Relaxed structures: RuSi

In RuSi, one Si atom in 16 was replaced by Na, Rh or Re. All runs used one cell of 32 atoms, in which the atoms and the lattice relaxed.

RuSi (Pm-3m), relaxed in MS-PBEl (VASP):
{"group": "Pm-3m", "cell": {"a": 2.915}, "sites": [["Ru", "1a", 0, 0, 0], ["Si", "1b", 0.5, 0.5, 0.5]]}

RuSi (Pm-3m), relaxed in r2SCAN+D3(BJ)-ATM (our DFT code):
{"group": "Pm-3m", "cell": {"a": 2.907}, "sites": [["Ru", "1a", 0, 0, 0], ["Si", "1b", 0.5, 0.5, 0.5]]}

Na substituting for Si in RuSi (Pm-3m), 1 in 16, relaxed in r2SCAN (our DFT code):
{"group": "Fm-3m", "cell": {"a": 11.676}, "sites": [["Na", "4b", 0, 0, 0.5], ["Ru", "32f", 0.1235, 0.1235, 0.1235], ["Ru", "32f", 0.13, 0.13, 0.37], ["Si", "4a", 0, 0, 0], ["Si", "8c", 0.25, 0.25, 0.25], ["Si", "24d", 0, 0.25, 0.25], ["Si", "24e", 0, 0, 0.2529]]}

Na substituting for Si in RuSi (Pm-3m), 1 in 16, relaxed in PBEsol (our DFT code):
{"group": "Fm-3m", "cell": {"a": 11.661}, "sites": [["Na", "4b", 0, 0, 0.5], ["Ru", "32f", 0.1235, 0.1235, 0.1235], ["Ru", "32f", 0.13, 0.13, 0.37], ["Si", "4a", 0, 0, 0], ["Si", "8c", 0.25, 0.25, 0.25], ["Si", "24d", 0, 0.25, 0.25], ["Si", "24e", 0, 0, 0.2532]]}

Na substituting for Si in RuSi (Pm-3m), 1 in 16, relaxed in MS-PBEl (VASP):
{"group": "Fm-3m", "cell": {"a": 11.68}, "sites": [["Na", "4b", 0, 0, 0.5], ["Ru", "32f", 0.1237, 0.1237, 0.1237], ["Ru", "32f", 0.1297, 0.1297, 0.3703], ["Si", "4a", 0, 0, 0], ["Si", "8c", 0.25, 0.25, 0.25], ["Si", "24d", 0, 0.25, 0.25], ["Si", "24e", 0, 0, 0.2529]]}

Na substituting for Si in RuSi (Pm-3m), 1 in 16, relaxed in r2SCAN+D3(BJ)-ATM (our DFT code):
{"group": "Fm-3m", "cell": {"a": 11.646}, "sites": [["Na", "4b", 0, 0, 0.5], ["Ru", "32f", 0.1235, 0.1235, 0.1235], ["Ru", "32f", 0.13, 0.13, 0.37], ["Si", "4a", 0, 0, 0], ["Si", "8c", 0.25, 0.25, 0.25], ["Si", "24d", 0, 0.25, 0.25], ["Si", "24e", 0, 0, 0.2529]]}

Na substituting for Si in RuSi (Pm-3m), 1 in 16, relaxed in HSE06 (our DFT code):
{"group": "Fm-3m", "cell": {"a": 11.624}, "sites": [["Na", "4b", 0, 0, 0.5], ["Ru", "32f", 0.1235, 0.1235, 0.1235], ["Ru", "32f", 0.13, 0.13, 0.37], ["Si", "4a", 0, 0, 0], ["Si", "8c", 0.25, 0.25, 0.25], ["Si", "24d", 0, 0.25, 0.25], ["Si", "24e", 0, 0, 0.2528]]}

Na substituting for Si in RuSi (Pm-3m), 1 in 16, relaxed in HSE12s (our DFT code):
{"group": "Fm-3m", "cell": {"a": 11.583}, "sites": [["Na", "4b", 0, 0, 0.5], ["Ru", "32f", 0.1237, 0.1237, 0.1237], ["Ru", "32f", 0.1299, 0.1299, 0.3701], ["Si", "4a", 0, 0, 0], ["Si", "8c", 0.25, 0.25, 0.25], ["Si", "24d", 0, 0.25, 0.25], ["Si", "24e", 0, 0, 0.2529]]}

Rh substituting for Si in RuSi (Pm-3m), 1 in 16, relaxed in r2SCAN (our DFT code):
{"group": "Fm-3m", "cell": {"a": 11.685}, "sites": [["Rh", "4b", 0, 0, 0.5], ["Ru", "32f", 0.1245, 0.1245, 0.1245], ["Ru", "32f", 0.1277, 0.1277, 0.3723], ["Si", "4a", 0, 0, 0], ["Si", "8c", 0.25, 0.25, 0.25], ["Si", "24d", 0, 0.25, 0.25], ["Si", "24e", 0, 0, 0.2525]]}

Rh substituting for Si in RuSi (Pm-3m), 1 in 16, relaxed in PBEsol (our DFT code):
{"group": "Fm-3m", "cell": {"a": 11.67}, "sites": [["Rh", "4b", 0, 0, 0.5], ["Ru", "32f", 0.1246, 0.1246, 0.1246], ["Ru", "32f", 0.1274, 0.1274, 0.3726], ["Si", "4a", 0, 0, 0], ["Si", "8c", 0.25, 0.25, 0.25], ["Si", "24d", 0, 0.25, 0.25], ["Si", "24e", 0, 0, 0.2529]]}

Rh substituting for Si in RuSi (Pm-3m), 1 in 16, relaxed in MS-PBEl (VASP):
{"group": "Fm-3m", "cell": {"a": 11.688}, "sites": [["Rh", "4b", 0, 0, 0.5], ["Ru", "32f", 0.1247, 0.1247, 0.1247], ["Ru", "32f", 0.1273, 0.1273, 0.3727], ["Si", "4a", 0, 0, 0], ["Si", "8c", 0.25, 0.25, 0.25], ["Si", "24d", 0, 0.25, 0.25], ["Si", "24e", 0, 0, 0.2523]]}

Rh substituting for Si in RuSi (Pm-3m), 1 in 16, relaxed in r2SCAN+D3(BJ)-ATM (our DFT code):
{"group": "Fm-3m", "cell": {"a": 11.657}, "sites": [["Rh", "4b", 0, 0, 0.5], ["Ru", "32f", 0.1245, 0.1245, 0.1245], ["Ru", "32f", 0.1277, 0.1277, 0.3723], ["Si", "4a", 0, 0, 0], ["Si", "8c", 0.25, 0.25, 0.25], ["Si", "24d", 0, 0.25, 0.25], ["Si", "24e", 0, 0, 0.2524]]}

Rh substituting for Si in RuSi (Pm-3m), 1 in 16, relaxed in HSE06 (our DFT code):
{"group": "Fm-3m", "cell": {"a": 11.632}, "sites": [["Rh", "4b", 0, 0, 0.5], ["Ru", "32f", 0.1245, 0.1245, 0.1245], ["Ru", "32f", 0.1275, 0.1275, 0.3725], ["Si", "4a", 0, 0, 0], ["Si", "8c", 0.25, 0.25, 0.25], ["Si", "24d", 0, 0.25, 0.25], ["Si", "24e", 0, 0, 0.252]]}

Rh substituting for Si in RuSi (Pm-3m), 1 in 16, relaxed in HSE12s (our DFT code):
{"group": "Fm-3m", "cell": {"a": 11.592}, "sites": [["Rh", "4b", 0, 0, 0.5], ["Ru", "32f", 0.1245, 0.1245, 0.1245], ["Ru", "32f", 0.1276, 0.1276, 0.3724], ["Si", "4a", 0, 0, 0], ["Si", "8c", 0.25, 0.25, 0.25], ["Si", "24d", 0, 0.25, 0.25], ["Si", "24e", 0, 0, 0.2517]]}

Re substituting for Si in RuSi (Pm-3m), 1 in 16, spin-polarized, relaxed in r2SCAN (our DFT code):
{"group": "Fm-3m", "cell": {"a": 11.714}, "sites": [["Re", "4b", 0, 0, 0.5], ["Ru", "32f", 0.1248, 0.1248, 0.1248], ["Ru", "32f", 0.1273, 0.1273, 0.3727], ["Si", "4a", 0, 0, 0], ["Si", "8c", 0.25, 0.25, 0.25], ["Si", "24d", 0, 0.25, 0.25], ["Si", "24e", 0, 0, 0.2504]]}

Re substituting for Si in RuSi (Pm-3m), 1 in 16, spin-polarized, relaxed in PBEsol (our DFT code):
{"group": "Fm-3m", "cell": {"a": 11.701}, "sites": [["Re", "4b", 0, 0, 0.5], ["Ru", "32f", 0.125, 0.125, 0.125], ["Ru", "32f", 0.1271, 0.1271, 0.3729], ["Si", "4a", 0, 0, 0], ["Si", "8c", 0.25, 0.25, 0.25], ["Si", "24d", 0, 0.25, 0.25], ["Si", "24e", 0, 0, 0.2508]]}

Re substituting for Si in RuSi (Pm-3m), 1 in 16, spin-polarized, relaxed in MS-PBEl (VASP):
{"group": "Fm-3m", "cell": {"a": 11.717}, "sites": [["Re", "4b", 0, 0, 0.5], ["Ru", "32f", 0.125, 0.125, 0.125], ["Ru", "32f", 0.1271, 0.1271, 0.3729], ["Si", "4a", 0, 0, 0], ["Si", "8c", 0.25, 0.25, 0.25], ["Si", "24d", 0, 0.25, 0.25], ["Si", "24e", 0, 0, 0.2504]]}

Re substituting for Si in RuSi (Pm-3m), 1 in 16, spin-polarized, relaxed in r2SCAN+D3(BJ)-ATM (our DFT code):
{"group": "Fm-3m", "cell": {"a": 11.687}, "sites": [["Re", "4b", 0, 0, 0.5], ["Ru", "32f", 0.1248, 0.1248, 0.1248], ["Ru", "32f", 0.1274, 0.1274, 0.3726], ["Si", "4a", 0, 0, 0], ["Si", "8c", 0.25, 0.25, 0.25], ["Si", "24d", 0, 0.25, 0.25], ["Si", "24e", 0, 0, 0.2504]]}

Re substituting for Si in RuSi (Pm-3m), 1 in 16, spin-polarized, relaxed in HSE06 (our DFT code):
{"group": "Fm-3m", "cell": {"a": 11.665}, "sites": [["Re", "4b", 0, 0, 0.5], ["Ru", "32f", 0.1249, 0.1249, 0.1249], ["Ru", "32f", 0.1272, 0.1272, 0.3728], ["Si", "4a", 0, 0, 0], ["Si", "8c", 0.25, 0.25, 0.25], ["Si", "24d", 0, 0.25, 0.25], ["Si", "24e", 0, 0, 0.2499]]}

Re substituting for Si in RuSi (Pm-3m), 1 in 16, spin-polarized, relaxed in HSE12s (our DFT code):
{"group": "Fm-3m", "cell": {"a": 11.627}, "sites": [["Re", "4b", 0, 0, 0.5], ["Ru", "32f", 0.1249, 0.1249, 0.1249], ["Ru", "32f", 0.1273, 0.1273, 0.3727], ["Si", "4a", 0, 0, 0], ["Si", "8c", 0.25, 0.25, 0.25], ["Si", "24d", 0, 0.25, 0.25], ["Si", "24e", 0, 0, 0.2496]]}
